Relaxed structures: CuAgB2S2Se2

Biaxial strain was applied to CuAgB2S2Se2 in the (010) plane. Positive strain is tensile. Indices refer to the conventional cell of the ordered crystal (C2). The atoms and the rest of the lattice relaxed, so that the only stress is the imposed one.

CuAgB2S2Se2 (C2), relaxed in LDA (CP2K):
{"group": "C2", "cell": {"a": 7.4, "b": 9.166, "c": 5.091, "beta": 132.92}, "sites": [["Ag", "2b", 0, 0.8513, 0.5], ["B", "2a", 0, 0.132, 0], ["B", "2b", 0, 0.3684, 0.5], ["Cu", "2a", 0, 0.6466, 0], ["S", "4c", 0.1748, 0.2446, 0.9125], ["Se", "4c", 0.2398, 0.5062, 0.5412]]}

CuAgB2S2Se2 (C2), -1.6% biaxial strain in the (010) plane, relaxed in r2SCAN (our DFT code):
{"group": "C2", "cell": {"a": 7.453, "b": 9.345, "c": 5.142, "beta": 133.12}, "sites": [["Ag", "2b", 0, 0.8528, 0.5], ["B", "2a", 0, 0.1324, 0], ["B", "2b", 0, 0.3684, 0.5], ["Cu", "2a", 0, 0.6439, 0], ["S", "4c", 0.1731, 0.2449, 0.9109], ["Se", "4c", 0.2401, 0.5064, 0.5449]]}

CuAgB2S2Se2 (C2), -1.6% biaxial strain in the (010) plane, relaxed in PBEsol (our DFT code):
{"group": "C2", "cell": {"a": 7.337, "b": 9.378, "c": 5.052, "beta": 132.97}, "sites": [["Ag", "2b", 0, 0.8513, 0.5], ["B", "2a", 0, 0.1317, 0], ["B", "2b", 0, 0.3688, 0.5], ["Cu", "2a", 0, 0.6463, 0], ["S", "4c", 0.1755, 0.2447, 0.9129], ["Se", "4c", 0.24, 0.5063, 0.5412]]}

CuAgB2S2Se2 (C2), -1.6% biaxial strain in the (010) plane, relaxed in LDA (CP2K):
{"group": "C2", "cell": {"a": 7.282, "b": 9.356, "c": 5.009, "beta": 132.92}, "sites": [["Ag", "2b", 0, 0.8516, 0.5], ["B", "2a", 0, 0.1318, 0], ["B", "2b", 0, 0.3686, 0.5], ["Cu", "2a", 0, 0.6464, 0], ["S", "4c", 0.1762, 0.2446, 0.9135], ["Se", "4c", 0.2397, 0.5062, 0.5399]]}

CuAgB2S2Se2 (C2), -0.8% biaxial strain in the (010) plane, relaxed in r2SCAN (our DFT code):
{"group": "C2", "cell": {"a": 7.514, "b": 9.252, "c": 5.184, "beta": 133.12}, "sites": [["Ag", "2b", 0, 0.8529, 0.5], ["B", "2a", 0, 0.1326, 0], ["B", "2b", 0, 0.3683, 0.5], ["Cu", "2a", 0, 0.6436, 0], ["S", "4c", 0.1722, 0.2449, 0.9102], ["Se", "4c", 0.2401, 0.5064, 0.5459]]}

CuAgB2S2Se2 (C2), -0.8% biaxial strain in the (010) plane, relaxed in PBEsol (our DFT code):
{"group": "C2", "cell": {"a": 7.397, "b": 9.284, "c": 5.093, "beta": 132.97}, "sites": [["Ag", "2b", 0, 0.8513, 0.5], ["B", "2a", 0, 0.1318, 0], ["B", "2b", 0, 0.3687, 0.5], ["Cu", "2a", 0, 0.6463, 0], ["S", "4c", 0.1748, 0.2447, 0.9125], ["Se", "4c", 0.2401, 0.5063, 0.542]]}

CuAgB2S2Se2 (C2), -0.8% biaxial strain in the (010) plane, relaxed in LDA (CP2K):
{"group": "C2", "cell": {"a": 7.341, "b": 9.262, "c": 5.05, "beta": 132.92}, "sites": [["Ag", "2b", 0, 0.8515, 0.5], ["B", "2a", 0, 0.1319, 0], ["B", "2b", 0, 0.3685, 0.5], ["Cu", "2a", 0, 0.6465, 0], ["S", "4c", 0.1755, 0.2446, 0.913], ["Se", "4c", 0.2398, 0.5062, 0.5405]]}

CuAgB2S2Se2 (C2), +0.8% biaxial strain in the (010) plane, relaxed in r2SCAN (our DFT code):
{"group": "C2", "cell": {"a": 7.635, "b": 9.061, "c": 5.267, "beta": 133.12}, "sites": [["Ag", "2b", 0, 0.8529, 0.5], ["B", "2a", 0, 0.1331, 0], ["B", "2b", 0, 0.368, 0.5], ["Cu", "2a", 0, 0.6432, 0], ["S", "4c", 0.1704, 0.245, 0.9089], ["Se", "4c", 0.2402, 0.5064, 0.5478]]}

CuAgB2S2Se2 (C2), +0.8% biaxial strain in the (010) plane, relaxed in PBEsol (our DFT code):
{"group": "C2", "cell": {"a": 7.516, "b": 9.09, "c": 5.175, "beta": 132.97}, "sites": [["Ag", "2b", 0, 0.851, 0.5], ["B", "2a", 0, 0.1322, 0], ["B", "2b", 0, 0.3685, 0.5], ["Cu", "2a", 0, 0.6464, 0], ["S", "4c", 0.1733, 0.2447, 0.9113], ["Se", "4c", 0.2402, 0.5063, 0.5435]]}

CuAgB2S2Se2 (C2), +0.8% biaxial strain in the (010) plane, relaxed in LDA (CP2K):
{"group": "C2", "cell": {"a": 7.459, "b": 9.069, "c": 5.131, "beta": 132.92}, "sites": [["Ag", "2b", 0, 0.8511, 0.5], ["B", "2a", 0, 0.1322, 0], ["B", "2b", 0, 0.3683, 0.5], ["Cu", "2a", 0, 0.6467, 0], ["S", "4c", 0.1741, 0.2446, 0.9119], ["Se", "4c", 0.2399, 0.5062, 0.5419]]}

CuAgB2S2Se2 (C2), +1.6% biaxial strain in the (010) plane, relaxed in r2SCAN (our DFT code):
{"group": "C2", "cell": {"a": 7.696, "b": 8.964, "c": 5.309, "beta": 133.12}, "sites": [["Ag", "2b", 0, 0.8529, 0.5], ["B", "2a", 0, 0.1334, 0], ["B", "2b", 0, 0.3679, 0.5], ["Cu", "2a", 0, 0.6429, 0], ["S", "4c", 0.1694, 0.245, 0.9081], ["Se", "4c", 0.2402, 0.5064, 0.5487]]}

CuAgB2S2Se2 (C2), +1.6% biaxial strain in the (010) plane, relaxed in PBEsol (our DFT code):
{"group": "C2", "cell": {"a": 7.576, "b": 8.991, "c": 5.216, "beta": 132.97}, "sites": [["Ag", "2b", 0, 0.8508, 0.5], ["B", "2a", 0, 0.1324, 0], ["B", "2b", 0, 0.3684, 0.5], ["Cu", "2a", 0, 0.6465, 0], ["S", "4c", 0.1724, 0.2447, 0.9107], ["Se", "4c", 0.2403, 0.5063, 0.5443]]}

CuAgB2S2Se2 (C2), +1.6% biaxial strain in the (010) plane, relaxed in LDA (CP2K):
{"group": "C2", "cell": {"a": 7.518, "b": 8.97, "c": 5.172, "beta": 132.92}, "sites": [["Ag", "2b", 0, 0.8508, 0.5], ["B", "2a", 0, 0.1323, 0], ["B", "2b", 0, 0.3682, 0.5], ["Cu", "2a", 0, 0.6469, 0], ["S", "4c", 0.1733, 0.2446, 0.9113], ["Se", "4c", 0.24, 0.5063, 0.5426]]}

CuAgB2S2Se2 (C2), +1.6% biaxial strain in the (010) plane, other dimensions held, relaxed in r2SCAN (our DFT code):
{"group": "C2", "cell": {"a": 7.696, "b": 9.157, "c": 5.309, "beta": 133.12}, "sites": [["Ag", "2b", 0, 0.8538, 0.5], ["B", "2a", 0, 0.1337, 0], ["B", "2b", 0, 0.3678, 0.5], ["Cu", "2a", 0, 0.6415, 0], ["S", "4c", 0.1696, 0.2453, 0.9085], ["Se", "4c", 0.2404, 0.5063, 0.5491]]}

CuAgB2S2Se2 (C2), +1.6% biaxial strain in the (010) plane, other dimensions held, relaxed in PBEsol (our DFT code):
{"group": "C2", "cell": {"a": 7.576, "b": 9.188, "c": 5.216, "beta": 132.97}, "sites": [["Ag", "2b", 0, 0.8519, 0.5], ["B", "2a", 0, 0.1327, 0], ["B", "2b", 0, 0.3682, 0.5], ["Cu", "2a", 0, 0.645, 0], ["S", "4c", 0.1728, 0.245, 0.9112], ["Se", "4c", 0.2404, 0.5062, 0.5447]]}

CuAgB2S2Se2 (C2), +1.6% biaxial strain in the (010) plane, other dimensions held, relaxed in LDA (CP2K):
{"group": "C2", "cell": {"a": 7.518, "b": 9.166, "c": 5.172, "beta": 132.92}, "sites": [["Ag", "2b", 0, 0.852, 0.5], ["B", "2a", 0, 0.1327, 0], ["B", "2b", 0, 0.368, 0.5], ["Cu", "2a", 0, 0.6455, 0], ["S", "4c", 0.1738, 0.2448, 0.9119], ["Se", "4c", 0.2401, 0.5061, 0.5429]]}
